Relaxed structures: CoCrP2

Films of CoCrP2 with (001) faces were cut to different thicknesses. Each has the bulk's composition, and bare surfaces. Indices refer to the conventional cell of the ordered crystal (P21/m). The in-plane lattice was held at the bulk's, and all atoms relaxed.

The (001) surface of CoCrP2 (P21/m), 5.8 Å film, spin-polarized, relaxed in r2SCAN:
8
Lattice="5.1698 0 0 0 3.1049 0 0 0 18.0446" pbc="T T F"
P 1.197 2.329 6.383
Co 2.466 0.776 7.469
Cr 5.14 0.776 7.661
P 3.562 2.329 8.554
P 1.519 0.776 9.491
Cr 5.11 2.329 10.383
Co 2.615 2.329 10.576
P 3.883 0.776 11.662

The (001) surface of CoCrP2 (P21/m), 5.8 Å film, spin-polarized, relaxed in PBEsol:
8
Lattice="5.154 0 0 0 3.0678 0 0 0 18.0446" pbc="T T F"
P 1.147 2.301 6.565
Co 2.545 0.767 7.468
Cr 5.11 0.767 7.819
P 3.557 2.301 8.621
P 1.508 0.767 9.423
Cr 5.11 2.301 10.226
Co 2.52 2.301 10.576
P 3.918 0.767 11.48

The (001) surface of CoCrP2 (P21/m), 11.6 Å film, relaxed in r2SCAN:
16
Lattice="5.1698 0 0 0 3.1049 0 0 0 23.8209" pbc="T T F"
P 1.146 2.329 6.551
Co 2.554 0.776 7.491
Cr 5.143 0.776 7.808
P 3.564 2.329 8.577
P 1.551 0.776 9.439
Cr 5.158 2.329 10.117
Co 2.56 2.329 10.728
P 4.122 0.776 11.534
P 0.914 2.329 12.287
Co 2.476 0.776 13.093
Cr 5.048 0.776 13.704
P 3.486 2.329 14.381
P 1.473 0.776 15.244
Cr 5.063 2.329 16.013
Co 2.482 2.329 16.33
P 3.89 0.776 17.27

The (001) surface of CoCrP2 (P21/m), 11.6 Å film, relaxed in PBEsol:
16
Lattice="5.154 0 0 0 3.0678 0 0 0 23.8209" pbc="T T F"
P 1.148 2.301 6.576
Co 2.547 0.767 7.481
Cr 5.117 0.767 7.826
P 3.547 2.301 8.606
P 1.553 0.767 9.441
Cr 5.148 2.301 10.123
Co 2.562 2.301 10.741
P 4.115 0.767 11.541
P 0.906 2.301 12.28
Co 2.459 0.767 13.079
Cr 5.027 0.767 13.698
P 3.468 2.301 14.38
P 1.474 0.767 15.215
Cr 5.058 2.301 15.995
Co 2.474 2.301 16.34
P 3.873 0.767 17.245

The (001) surface of CoCrP2 (P21/m), 17.3 Å film, relaxed in r2SCAN:
24
Lattice="5.1698 0 0 0 3.1049 0 0 0 29.5972" pbc="T T F"
P 1.144 2.329 6.538
Co 2.55 0.776 7.481
Cr 5.141 0.776 7.799
P 3.562 2.329 8.563
P 1.547 0.776 9.428
Cr 5.153 2.329 10.109
Co 2.554 2.329 10.72
P 4.116 0.776 11.521
P 0.911 2.329 12.27
Co 2.48 0.776 13.102
Cr 5.056 0.776 13.687
P 3.472 2.329 14.361
P 1.52 0.776 15.236
Cr 5.105 2.329 15.91
Co 2.511 2.329 16.496
P 4.081 0.776 17.327
P 0.875 2.329 18.076
Co 2.438 0.776 18.877
Cr 5.009 0.776 19.489
P 3.445 2.329 20.169
P 1.43 0.776 21.034
Cr 5.021 2.329 21.798
Co 2.442 2.329 22.117
P 3.848 0.776 23.059

The (001) surface of CoCrP2 (P21/m), 17.3 Å film, relaxed in PBEsol:
24
Lattice="5.154 0 0 0 3.0678 0 0 0 29.5972" pbc="T T F"
P 1.147 2.301 6.574
Co 2.545 0.767 7.48
Cr 5.117 0.767 7.827
P 3.548 2.301 8.604
P 1.552 0.767 9.439
Cr 5.146 2.301 10.124
Co 2.559 2.301 10.742
P 4.114 0.767 11.54
P 0.907 2.301 12.274
Co 2.465 0.767 13.095
Cr 5.038 0.767 13.692
P 3.456 2.301 14.369
P 1.52 0.767 15.228
Cr 5.093 2.301 15.905
Co 2.512 2.301 16.503
P 4.07 0.767 17.323
P 0.863 2.301 18.057
Co 2.417 0.767 18.856
Cr 4.985 0.767 19.473
P 3.424 2.301 20.158
P 1.429 0.767 20.994
Cr 5.014 2.301 21.77
Co 2.431 2.301 22.117
P 3.83 0.767 23.023
